Computed properties of In5GaN3As3 (P3m1)

The starting structure is that of InN (Fm-3m), with 1/6 of the In replaced by Ga and 1/2 of the N replaced by As in one ordered arrangement.

We optimised the atoms and lattice with plane-wave r2SCAN in VASP, keeping the symmetry. For comparison we relaxed it with the machine-learned potential MACE-MPA-0.

Computing times, on virtual CPUs of a shared Intel Xeon server
Method | k-points | One run
r2SCAN (VASP) | 11×11×2 | 3.6 min on 4 CPUs
SCAN (VASP) | 11×11×2 | 26 min on 2 CPUs
MACE-MPA-0 | n/a | under 1 s on 1 CPU
One run is the wall time to compute the 12-atom cell from scratch, at fixed geometry with those k-points, plus any analysis of its bands, orbitals and charges, which differs between methods.

A machine-learned potential finds that this structure, once disturbed, distorts and gains at least 161 meV per atom. The density of states is a broadened average over interpolated bands, and can be 20% or more from the value at the Fermi level itself.

Property | Method and value
Formation energy (eV/atom) | r2SCAN gives 0.192, MACE-MPA-0 gives 0.279
Volume per atom (Å³) | r2SCAN gives 17.02, MACE-MPA-0 gives 17.54
Density of states within 0.4 eV of E_F (states/eV per atom) | r2SCAN gives 0.28

It has no band gap in r2SCAN.

At 0 K, MACE-MPA-0 finds it unstable, with imaginary vibration at the zone centre (down to 173i cm⁻¹). In r2SCAN it is unstable against its elements.

data_In5GaN3As3
_symmetry_space_group_name_H-M 'P3m1'
_symmetry_Int_Tables_number 156
_cell_length_a 3.545
_cell_length_b 3.545
_cell_length_c 18.763
_cell_angle_alpha 90
_cell_angle_beta 90
_cell_angle_gamma 120
loop_
_atom_site_label
_atom_site_fract_x
_atom_site_fract_y
_atom_site_fract_z
N1 0 0 0.2718
N2 0.3333 0.6667 0.4124
N3 0 0 0.7341
Ga1 0.3333 0.6667 0.6659
As1 0.6667 0.3333 0.1008
As2 0.6667 0.3333 0.5836
As3 0.3333 0.6667 0.9037
In1 0 0 0.0019
In2 0.3333 0.6667 0.2045
In3 0.6667 0.3333 0.343
In4 0 0 0.4813
In5 0.6667 0.3333 0.7971